Computed properties of Ni3Cu4 (C2/m)

The starting structure is that of Cu (Fm-3m), with 3/7 of the Cu replaced by Ni in one ordered arrangement.

The geometry is from PBEsol (GPAW, 600 eV cutoff) under symmetry constraints. Values from the machine-learned potential PET-OMat-S follow a separate relaxation.

Computing times, on virtual CPUs of a shared server
Method | k-points | One run
PBEsol (GPAW) | 14×14×5 | 12 min on 8 CPUs
PET-OMat-S | n/a | under 1 s on 1 CPU
One run is the wall time to compute the 7-atom cell from scratch, at fixed geometry with those k-points, plus any analysis of its bands, orbitals and charges, which differs between methods.

The density of states is a broadened average over interpolated bands, and can be 20% or more from the value at the Fermi level itself. The orbitals' densities at the program's own Fermi level add up to more than the PBEsol density of states. Two such values in three are over 10% too low, and some by half. The spins were started parallel, and another order may lie lower.

The crystal is monoclinic (C2/m). Its primitive cell in JSON:
{"lattice_angstrom": [[-1.244, 4.1261, 0.0012], [1.244, 4.1261, 0.0012], [0.0, -0.745, -7.4505]], "species": ["Ni", "Ni", "Ni", "Cu", "Cu", "Cu", "Cu"], "fractional": [[0.8556, 0.8556, 0.9327], [0.0, 0.0, 0.5], [0.1444, 0.1444, 0.0673], [0.5694, 0.5694, 0.7863], [0.2863, 0.2863, 0.6441], [0.7137, 0.7137, 0.3559], [0.4306, 0.4306, 0.2137]]}

Formation energy (eV/atom): PBEsol gives 0.029, PET-OMat-S gives 0.021
Spin moment per atom (μB): PBEsol gives 0.03
Volume per atom (Å³): PBEsol gives 10.93, PET-OMat-S gives 11.26
Bulk modulus (GPa): PET-OMat-S gives 171
Density of states at E_F (states/eV per atom): PBEsol gives 0.84

It has no band gap in PBEsol, and the states at the Fermi level are mainly Ni d.

At 0 K, PET-OMat-S finds no imaginary vibration in a supercell of 28 atoms. In PBEsol it is unstable against its elements.